Relaxed structures: LiNbO3

The crystal structure of LiNbO3 was changed from R3c to P4/mbm or Cmcm. The composition was held, and the atoms and the lattice relaxed within each structure's symmetry.

LiNbO3 (P4/mbm), unstable to distortion according to a learned potential, relaxed in PBE (VASP):
{"group": "P4/mbm", "cell": {"a": 5.411, "c": 3.936}, "sites": [["Li", "2c", 0, 0.5, 0.5], ["Nb", "2a", 0, 0, 0], ["O", "2b", 0, 0, 0.5], ["O", "4g", 0.1778, 0.3222, 0]]}

LiNbO3 (Cmcm), relaxed in PBE (VASP):
{"group": "Cmcm", "cell": {"a": 6.607, "b": 7.642, "c": 5.667}, "sites": [["Li", "4b", 0, 0.5, 0], ["Nb", "4c", 0, 0.0788, 0.75], ["O", "4c", 0, 0.3124, 0.75], ["O", "8e", 0.1906, 0, 0]]}
